Relaxed structures: Ta2W2Se7Te

In Ta2W2Se7Te, one Se atom in 14 (site 6 of 7) was replaced by Cl or I. All runs used one cell of 24 atoms, in which the atoms and the lattice relaxed.

Ta2W2Se7Te (P1), relaxed in r2SCAN+D3(BJ) (VASP):
24
Lattice="0.0005 -6.8083 -0.0005 1.2079 3.4036 -5.7595 12.2869 -1.7026 5.5716" pbc="T T T"
Ta 4.274 -1.703 -4.079
Ta 4.274 1.701 -4.078
Se 2.442 -3.405 -3.478
Se 2.441 -0.001 -3.478
Se 5.715 -3.405 -2.798
Se 5.715 0 -2.797
W 3.686 -3.404 -1.264
W 3.686 0 -1.264
Se 1.89 -5.107 -0.633
Se 1.889 -1.703 -0.633
Se 8.349 -3.404 -0.279
Se 8.349 0 -0.278
Se 5.073 -5.106 0.038
Se 5.073 -1.702 0.038
Te 11.88 -3.404 0.46
Te 11.88 0 0.461
Ta 9.77 -5.105 0.991
Ta 9.77 -1.701 0.991
Se 7.777 -5.107 2.647
Se 7.776 -1.703 2.647
Se 10.954 -5.107 3.303
Se 10.954 -1.703 3.303
W 9.165 -6.81 3.959
W 9.164 -3.406 3.959

Ta2W2Se7Te (P1), relaxed in PBE+D3(BJ) (VASP):
24
Lattice="-0.0009 -6.704 -0.0007 1.2083 3.3516 -5.7311 12.0147 -1.6738 5.4879" pbc="T T T"
Ta 4.202 -1.676 -4.099
Ta 4.202 1.676 -4.099
Se 2.346 -3.352 -3.476
Se 2.346 0 -3.476
Se 5.653 -3.352 -2.789
Se 5.654 0 -2.789
W 3.607 -3.351 -1.256
W 3.607 0.001 -1.256
Se 1.778 -5.028 -0.657
Se 1.778 -1.676 -0.657
Se 8.133 -3.35 -0.328
Se 8.134 0.002 -0.327
Se 5.03 -5.028 0.033
Se 5.031 -1.676 0.034
Te 11.708 -3.351 0.415
Te 11.709 0.001 0.415
Ta 9.555 -5.025 0.985
Ta 9.555 -1.673 0.985
Se 7.538 -5.026 2.585
Se 7.538 -1.674 2.585
Se 10.799 -5.027 3.256
Se 10.8 -1.675 3.256
W 8.98 -6.704 3.867
W 8.981 -3.352 3.867

Cl substituting for Se (site 6 of 7) in Ta2W2Se7Te (P1), 1 in 14, relaxed in r2SCAN+D3(BJ) (VASP):
24
Lattice="-0.0015 -6.7836 -0.0005 1.2134 3.3916 -5.7406 12.2575 -1.6928 5.5379" pbc="T T T"
Ta 4.269 -1.701 -4.082
Ta 4.269 1.702 -4.08
Se 2.429 -3.391 -3.48
Se 2.438 0.001 -3.479
Se 5.711 -3.392 -2.793
Se 5.704 0.001 -2.795
W 3.677 -3.395 -1.268
W 3.677 0.004 -1.26
Se 1.873 -5.085 -0.644
Se 1.877 -1.696 -0.644
Se 8.345 -3.382 -0.291
Se 8.347 -0.004 -0.291
Se 5.072 -5.086 0.033
Se 5.068 -1.697 0.031
Te 11.834 -3.397 0.437
Te 11.833 0.01 0.436
Ta 9.747 -5.084 1.017
Ta 9.74 -1.694 1.05
Se 7.696 -1.693 2.616
Cl 7.815 -5.086 2.658
Se 10.918 -5.086 3.296
Se 10.986 -1.694 3.305
W 9.154 -6.847 3.895
W 9.155 -3.324 3.892

Cl substituting for Se (site 6 of 7) in Ta2W2Se7Te (P1), 1 in 14, relaxed in PBE+D3(BJ) (VASP):
24
Lattice="-0.0018 -6.7296 -0.001 1.2034 3.3643 -5.6968 12.0023 -1.6785 5.4636" pbc="T T T"
Ta 4.189 -1.684 -4.079
Ta 4.187 1.684 -4.075
Se 2.331 -3.364 -3.468
Se 2.335 0 -3.469
Se 5.642 -3.366 -2.777
Se 5.642 0.001 -2.777
W 3.594 -3.37 -1.256
W 3.595 0.006 -1.254
Se 1.765 -5.047 -0.662
Se 1.771 -1.682 -0.662
Se 8.124 -3.355 -0.317
Se 8.126 -0.003 -0.317
Se 5.024 -5.047 0.028
Se 5.018 -1.683 0.025
Te 11.669 -3.368 0.423
Te 11.67 0.009 0.423
Ta 9.56 -5.043 0.977
Ta 9.554 -1.68 1.017
Cl 7.636 -5.044 2.617
Se 7.493 -1.679 2.566
Se 10.758 -5.045 3.258
Se 10.825 -1.679 3.265
W 8.969 -6.792 3.852
W 8.97 -3.297 3.852

I substituting for Se (site 6 of 7) in Ta2W2Se7Te (P1), 1 in 14, relaxed in r2SCAN+D3(BJ) (VASP) (doubtful):
24
Lattice="-0.0103 -6.8246 -0.0029 1.2303 3.4117 -5.7732 12.399 -1.6856 5.5741" pbc="T T T"
Ta 4.291 -1.77 -4.104
Ta 4.292 1.762 -4.11
Se 2.416 -3.413 -3.509
Se 2.496 -0.002 -3.487
Se 5.754 -3.426 -2.804
Se 5.681 0 -2.812
W 3.694 -3.41 -1.31
W 3.681 -0.009 -1.224
Se 1.891 -5.101 -0.648
Se 1.889 -1.725 -0.649
Se 8.509 -3.378 -0.274
Se 8.516 0.016 -0.272
Se 5.068 -5.106 0.022
Se 5.081 -1.73 0.031
Te 12.015 -3.387 0.451
Te 12.018 0.016 0.452
Ta 9.932 -5.093 0.971
Ta 9.915 -1.684 1.074
I 7.672 -5.091 2.616
Se 7.852 -1.68 2.634
Se 11.008 -5.097 3.308
Se 11.161 -1.685 3.326
W 9.295 -6.914 3.948
W 9.301 -3.276 3.948

I substituting for Se (site 6 of 7) in Ta2W2Se7Te (P1), 1 in 14, relaxed in PBE+D3(BJ) (VASP):
24
Lattice="-0.0024 -6.7761 -0.001 1.2155 3.3876 -5.7285 12.1113 -1.689 5.4921" pbc="T T T"
Ta 4.214 -1.704 -4.107
Ta 4.211 1.702 -4.12
Se 2.36 -3.388 -3.486
Se 2.375 -0.001 -3.484
Se 5.649 -3.398 -2.793
Se 5.64 0.008 -2.795
W 3.607 -3.376 -1.26
W 3.606 -0.013 -1.249
Se 1.791 -5.08 -0.668
Se 1.776 -1.696 -0.671
Se 8.248 -3.375 -0.302
Se 8.249 -0.002 -0.301
Se 5.025 -5.08 0.012
Se 5.042 -1.697 0.025
Te 11.824 -3.378 0.438
Te 11.824 -0.001 0.439
Ta 9.717 -5.077 0.92
Ta 9.696 -1.69 1.025
I 7.47 -5.076 2.572
Se 7.625 -1.688 2.582
Se 10.819 -5.077 3.267
Se 10.959 -1.689 3.279
W 9.084 -6.878 3.916
W 9.085 -3.275 3.916
